Relaxed structures: BaPdCuGa

In BaPdCuGa, every Cu atom was replaced by Li or Ag. Each began in the structure of BaPdCuGa, and the atoms and the lattice relaxed within its symmetry.

BaPdCuGa (R3m), relaxed in LDA (VASP):
{"group": "R3m", "cell": {"a": 4.31, "c": 16.295}, "sites": [["Ba", "3a", 0, 0, 0.9998], ["Cu", "3a", 0, 0, 0.8119], ["Ga", "3a", 0, 0, 0.5043], ["Pd", "3a", 0, 0, 0.1915]]}

BaPdCuGa (R3m), relaxed in MS1 (VASP):
{"group": "R3m", "cell": {"a": 4.378, "c": 16.846}, "sites": [["Ba", "3a", 0, 0, 0.0014], ["Cu", "3a", 0, 0, 0.1865], ["Ga", "3a", 0, 0, 0.4934], ["Pd", "3a", 0, 0, 0.8112]]}

BaPdCuGa (R3m), relaxed in HSE12s (our DFT code):
{"group": "R3m", "cell": {"a": 4.451, "c": 16.696}, "sites": [["Ba", "3a", 0, 0, 0.9992], ["Cu", "3a", 0, 0, 0.8127], ["Ga", "3a", 0, 0, 0.5063], ["Pd", "3a", 0, 0, 0.1892]]}

BaPdLiGa (R3m), relaxed in LDA (VASP):
{"group": "R3m", "cell": {"a": 4.388, "c": 16.365}, "sites": [["Ba", "3a", 0, 0, 0.9945], ["Ga", "3a", 0, 0, 0.5143], ["Li", "3a", 0, 0, 0.8092], ["Pd", "3a", 0, 0, 0.1896]]}

BaPdLiGa (R3m), relaxed in r2SCAN+SOC (our DFT code):
{"group": "R3m", "cell": {"a": 4.483, "c": 16.903}, "sites": [["Ba", "3a", 0, 0, 0.0057], ["Ga", "3a", 0, 0, 0.4865], ["Li", "3a", 0, 0, 0.1881], ["Pd", "3a", 0, 0, 0.8122]]}

BaPdLiGa (R3m), relaxed in MS1 (VASP):
{"group": "R3m", "cell": {"a": 4.462, "c": 17.001}, "sites": [["Ba", "3a", 0, 0, 0.9937], ["Ga", "3a", 0, 0, 0.5136], ["Li", "3a", 0, 0, 0.8123], ["Pd", "3a", 0, 0, 0.1878]]}

BaPdLiGa (R3m), relaxed in HSE06 (our DFT code):
{"group": "R3m", "cell": {"a": 4.53, "c": 16.745}, "sites": [["Ba", "3a", 0, 0, 0.9937], ["Ga", "3a", 0, 0, 0.5143], ["Li", "3a", 0, 0, 0.8118], ["Pd", "3a", 0, 0, 0.1877]]}

BaPdAgGa (R3m), relaxed in r2SCAN (our DFT code):
{"group": "R3m", "cell": {"a": 4.524, "c": 16.977}, "sites": [["Ag", "3a", 0, 0, 0.1971], ["Ba", "3a", 0, 0, 0.0027], ["Ga", "3a", 0, 0, 0.4864], ["Pd", "3a", 0, 0, 0.8063]]}

BaPdAgGa (R3m), relaxed in PBEsol (our DFT code):
{"group": "R3m", "cell": {"a": 4.482, "c": 16.679}, "sites": [["Ag", "3a", 0, 0, 0.1979], ["Ba", "3a", 0, 0, 0.0027], ["Ga", "3a", 0, 0, 0.4865], ["Pd", "3a", 0, 0, 0.8054]]}

BaPdAgGa (R3m), relaxed in LDA (VASP):
{"group": "R3m", "cell": {"a": 4.43, "c": 16.464}, "sites": [["Ag", "3a", 0, 0, 0.1982], ["Ba", "3a", 0, 0, 0.0025], ["Ga", "3a", 0, 0, 0.4869], ["Pd", "3a", 0, 0, 0.8048]]}

BaPdAgGa (R3m), relaxed in r2SCAN+SOC (our DFT code):
{"group": "R3m", "cell": {"a": 4.521, "c": 16.986}, "sites": [["Ag", "3a", 0, 0, 0.803], ["Ba", "3a", 0, 0, 0.9973], ["Ga", "3a", 0, 0, 0.5135], ["Pd", "3a", 0, 0, 0.1938]]}

BaPdAgGa (R3m), relaxed in MS1 (VASP):
{"group": "R3m", "cell": {"a": 4.507, "c": 17.111}, "sites": [["Ag", "3a", 0, 0, 0.1961], ["Ba", "3a", 0, 0, 0.0034], ["Ga", "3a", 0, 0, 0.4855], ["Pd", "3a", 0, 0, 0.8075]]}

BaPdAgGa (R3m), relaxed in HSE12s (our DFT code):
{"group": "R3m", "cell": {"a": 4.574, "c": 16.915}, "sites": [["Ag", "3a", 0, 0, 0.8038], ["Ba", "3a", 0, 0, 0.9976], ["Ga", "3a", 0, 0, 0.5127], ["Pd", "3a", 0, 0, 0.1934]]}

BaPdLiGa (R3m), held on the lattice of BaPdCuGa, relaxed in r2SCAN (our DFT code):
{"group": "R3m", "cell": {"a": 4.389, "c": 16.793}, "sites": [["Ba", "3a", 0, 0, 0.0051], ["Ga", "3a", 0, 0, 0.4877], ["Li", "3a", 0, 0, 0.1891], ["Pd", "3a", 0, 0, 0.8105]]}

BaPdLiGa (R3m), held on the lattice of BaPdCuGa, relaxed in PBEsol (our DFT code):
{"group": "R3m", "cell": {"a": 4.357, "c": 16.5}, "sites": [["Ba", "3a", 0, 0, 0.9951], ["Ga", "3a", 0, 0, 0.5134], ["Li", "3a", 0, 0, 0.8081], ["Pd", "3a", 0, 0, 0.191]]}

BaPdLiGa (R3m), held on the lattice of BaPdCuGa, relaxed in LDA (VASP):
{"group": "R3m", "cell": {"a": 4.31, "c": 16.294}, "sites": [["Ba", "3a", 0, 0, 0.0049], ["Ga", "3a", 0, 0, 0.4868], ["Li", "3a", 0, 0, 0.1921], ["Pd", "3a", 0, 0, 0.8087]]}

BaPdLiGa (R3m), held on the lattice of BaPdCuGa, relaxed in r2SCAN+SOC (our DFT code):
{"group": "R3m", "cell": {"a": 4.388, "c": 16.799}, "sites": [["Ba", "3a", 0, 0, 0.0051], ["Ga", "3a", 0, 0, 0.4877], ["Li", "3a", 0, 0, 0.1892], ["Pd", "3a", 0, 0, 0.8105]]}

BaPdLiGa (R3m), held on the lattice of BaPdCuGa, relaxed in MS1 (VASP):
{"group": "R3m", "cell": {"a": 4.378, "c": 16.85}, "sites": [["Ba", "3a", 0, 0, 0.0059], ["Ga", "3a", 0, 0, 0.4868], ["Li", "3a", 0, 0, 0.1887], ["Pd", "3a", 0, 0, 0.8111]]}

BaPdLiGa (R3m), held on the lattice of BaPdCuGa, relaxed in HSE06 (our DFT code):
{"group": "R3m", "cell": {"a": 4.443, "c": 16.683}, "sites": [["Ba", "3a", 0, 0, 0.0057], ["Ga", "3a", 0, 0, 0.4862], ["Li", "3a", 0, 0, 0.1889], ["Pd", "3a", 0, 0, 0.8116]]}
